Relaxed structures: Cu2HgGeS4

The amount of Cd in Cu2HgGeS4 was varied, by putting it in place of one Cu atom in cells of 40 and 16 atoms. In each cell the atoms and the lattice relaxed.

Cu2HgGeS4 (I-42m), relaxed in PBEsol+U (Quantum ESPRESSO):
{"group": "I-42m", "cell": {"a": 5.485, "c": 10.515}, "sites": [["Cu", "4d", 0, 0.5, 0.25], ["Ge", "2b", 0, 0, 0.5], ["Hg", "2a", 0, 0, 0], ["S", "8i", 0.2262, 0.2262, 0.366]]}

Cu2HgGeS4 (I-42m), relaxed in vdW-DF (SIESTA):
{"group": "I-42m", "cell": {"a": 5.737, "c": 10.895}, "sites": [["Cu", "4d", 0, 0.5, 0.25], ["Ge", "2b", 0, 0, 0.5], ["Hg", "2a", 0, 0, 0], ["S", "8i", 0.2259, 0.2259, 0.3652]]}

Cd substituting for Cu in Cu2HgGeS4 (I-42m), 10% Cd, relaxed in r2SCAN (VASP):
{"group": "I-4", "cell": {"a": 12.486, "c": 10.495}, "sites": [["Cd", "2b", 0, 0, 0.5], ["Cu", "2a", 0, 0, 0], ["Cu", "8g", 0.1003, 0.3032, 0.5038], ["Cu", "8g", 0.1011, 0.3009, 0], ["Ge", "2d", 0, 0.5, 0.75], ["Ge", "8g", 0.1016, 0.7968, 0.2449], ["Hg", "2c", 0, 0.5, 0.25], ["Hg", "8g", 0.0968, 0.7916, 0.7613], ["S", "8g", 0.0413, 0.1672, 0.3715], ["S", "8g", 0.0452, 0.6341, 0.6153], ["S", "8g", 0.0539, 0.6637, 0.1116], ["S", "8g", 0.0673, 0.1443, 0.8884], ["S", "8g", 0.232, 0.7561, 0.3869]]}

Cd substituting for Cu in Cu2HgGeS4 (I-42m), 10% Cd, relaxed in PBEsol (GPAW):
{"group": "I-4", "cell": {"a": 12.381, "c": 10.518}, "sites": [["Cd", "2b", 0, 0, 0.5], ["Cu", "2a", 0, 0, 0], ["Cu", "8g", 0.1006, 0.3034, 0.5042], ["Cu", "8g", 0.1007, 0.3005, 0.9998], ["Ge", "2d", 0, 0.5, 0.75], ["Ge", "8g", 0.1021, 0.7974, 0.2453], ["Hg", "2c", 0, 0.5, 0.25], ["Hg", "8g", 0.0972, 0.7927, 0.7593], ["S", "8g", 0.0429, 0.1667, 0.3736], ["S", "8g", 0.046, 0.636, 0.614], ["S", "8g", 0.0533, 0.6622, 0.111], ["S", "8g", 0.0648, 0.1451, 0.8894], ["S", "8g", 0.2343, 0.7551, 0.3882]]}

Cd substituting for Cu in Cu2HgGeS4 (I-42m), 10% Cd, relaxed in vdW-DF (SIESTA):
{"group": "I-4", "cell": {"a": 12.945, "c": 10.991}, "sites": [["Cd", "2b", 0, 0, 0.5], ["Cu", "2a", 0, 0, 0], ["Cu", "8g", 0.1002, 0.3007, 0.9997], ["Cu", "8g", 0.1008, 0.3033, 0.5048], ["Ge", "2d", 0, 0.5, 0.75], ["Ge", "8g", 0.1019, 0.7976, 0.2453], ["Hg", "2c", 0, 0.5, 0.25], ["Hg", "8g", 0.098, 0.7934, 0.7593], ["S", "8g", 0.0423, 0.1655, 0.3732], ["S", "8g", 0.0457, 0.6359, 0.6162], ["S", "8g", 0.0539, 0.6624, 0.1129], ["S", "8g", 0.0649, 0.1452, 0.8877], ["S", "8g", 0.2338, 0.755, 0.3866]]}

Cd substituting for Cu in Cu2HgGeS4 (I-42m), 25% Cd, relaxed in r2SCAN (VASP):
16
Lattice="-2.8545 2.8455 5.1827 2.8545 -2.8455 5.1827 5.7569 5.7389 0" pbc="T T T"
Cu 2.89 5.727 2.665
S 4.496 4.476 3.737
S 1.398 1.179 3.906
Hg 2.859 3.036 5.151
Ge 0.065 5.747 5.186
Ge 5.716 5.707 5.186
Hg 2.922 8.418 5.151
S 4.552 1.439 6.491
S 6.938 4.324 6.491
S 1.269 4.479 6.636
S 4.512 6.975 6.636
Cu 0.012 2.857 7.713
Cd 2.866 0.012 7.753
Cu 2.89 5.727 7.76
S 4.139 4.132 8.92
S 1.48 1.69 9.089

Cd substituting for Cu in Cu2HgGeS4 (I-42m), 25% Cd, relaxed in PBEsol (GPAW):
16
Lattice="-2.8013 2.7941 5.3307 2.8013 -2.7941 5.3307 5.6187 5.6044 0" pbc="T T T"
Cu 5.615 2.806 2.669
Cu 2.813 5.6 2.735
S 4.33 4.313 3.838
S 1.41 1.195 3.988
Hg 2.795 2.929 5.321
Ge 0.068 5.613 5.33
Ge 5.559 5.588 5.33
Hg 2.832 8.271 5.321
S 4.42 1.426 6.682
S 6.809 4.187 6.682
S 1.299 4.322 6.832
S 4.327 6.878 6.832
Cu 0.004 2.798 7.93
Cd 2.805 0.004 7.976
S 4.098 4.093 9.169
S 1.399 1.607 9.319

Cd substituting for Cu in Cu2HgGeS4 (I-42m), 25% Cd, relaxed in PBEsol+U (Quantum ESPRESSO):
16
Lattice="-2.823 2.8161 5.2255 2.823 -2.8161 5.2255 5.6932 5.6795 0" pbc="T T T"
Cu 2.858 5.668 2.688
S 4.427 4.406 3.788
S 1.4 1.196 3.94
Hg 2.834 2.986 5.2
Ge 0.066 5.68 5.227
Ge 5.651 5.655 5.227
Hg 2.883 8.349 5.2
S 4.476 1.429 6.543
S 6.887 4.274 6.543
S 1.284 4.41 6.668
S 4.433 6.926 6.668
Cd 2.835 0.012 7.824
Cu 0.012 2.828 7.763
Cu 2.858 5.668 7.828
S 4.113 4.113 9.014
S 1.446 1.643 9.165

Cd substituting for Cu in Cu2HgGeS4 (I-42m), 25% Cd, relaxed in vdW-DF (SIESTA):
16
Lattice="-2.9206 2.9141 5.6045 2.9206 -2.9141 5.6045 5.8632 5.8503 0" pbc="T T T"
Cu 2.937 5.845 2.9
S 4.519 4.499 4.055
S 1.477 1.272 4.188
Hg 2.929 3.049 5.598
Ge 5.812 5.838 5.601
Ge 0.062 5.851 5.601
Hg 2.945 8.641 5.598
S 4.603 1.482 7.029
S 7.113 4.379 7.029
S 1.366 4.503 7.161
S 4.508 7.186 7.161
Cu 0.006 2.92 8.322
Cd 2.926 0.006 8.385
Cu 2.937 5.845 8.405
S 4.275 4.277 9.66
S 1.454 1.653 9.793
